Relaxed structures: TaWMo2Se8

Biaxial strain was applied to TaWMo2Se8 in the (11-20) plane. Positive strain is tensile. The atoms and the rest of the lattice relaxed, so that the only stress is the imposed one.

TaWMo2Se8 (P-6m2), -0.5% biaxial strain in the (11-20) plane, relaxed in PBE+D3(BJ) (VASP):
{"group": "Amm2", "cell": {"a": 25.266, "b": 3.322, "c": 5.716}, "sites": [["Mo", "4c", 0.2504, 0, 0.3335], ["Se", "4c", 0.0681, 0, 0.3326], ["Se", "4c", 0.1846, 0, 0.6673], ["Se", "4c", 0.3162, 0, 0.6673], ["Se", "4c", 0.4338, 0, 0.3327], ["Ta", "2a", 0, 0, 0.6664], ["W", "2b", 0.5, 0, 0.6665]]}

TaWMo2Se8 (P-6m2), -1% biaxial strain in the (11-20) plane, relaxed in PBE+D3(BJ) (VASP):
{"group": "Amm2", "cell": {"a": 25.139, "b": 3.328, "c": 5.688}, "sites": [["Mo", "4c", 0.2504, 0, 0.3339], ["Se", "4c", 0.0685, 0, 0.3313], ["Se", "4c", 0.1842, 0, 0.6682], ["Se", "4c", 0.3165, 0, 0.6682], ["Se", "4c", 0.4334, 0, 0.3323], ["Ta", "2a", 0, 0, 0.6656], ["W", "2b", 0.5, 0, 0.6666]]}

TaWMo2Se8 (P-6m2), -1.5% biaxial strain in the (11-20) plane, relaxed in PBE+D3(BJ) (VASP):
{"group": "Amm2", "cell": {"a": 25.012, "b": 3.334, "c": 5.659}, "sites": [["Mo", "4c", 0.2504, 0, 0.334], ["Se", "4c", 0.0689, 0, 0.3308], ["Se", "4c", 0.1839, 0, 0.6688], ["Se", "4c", 0.3168, 0, 0.6689], ["Se", "4c", 0.433, 0, 0.3315], ["Ta", "2a", 0, 0, 0.6656], ["W", "2b", 0.5, 0, 0.6664]]}

TaWMo2Se8 (P-6m2), -1.5% biaxial strain in the (11-20) plane, other dimensions held, relaxed in PBE+D3(BJ) (VASP):
{"group": "Amm2", "cell": {"a": 25.012, "b": 3.317, "c": 5.659}, "sites": [["Mo", "4c", 0.2505, 0, 0.3337], ["Se", "4c", 0.069, 0, 0.3316], ["Se", "4c", 0.1838, 0, 0.6682], ["Se", "4c", 0.317, 0, 0.6682], ["Se", "4c", 0.4329, 0, 0.332], ["Ta", "2a", 0, 0, 0.666], ["W", "2b", 0.5, 0, 0.6665]]}
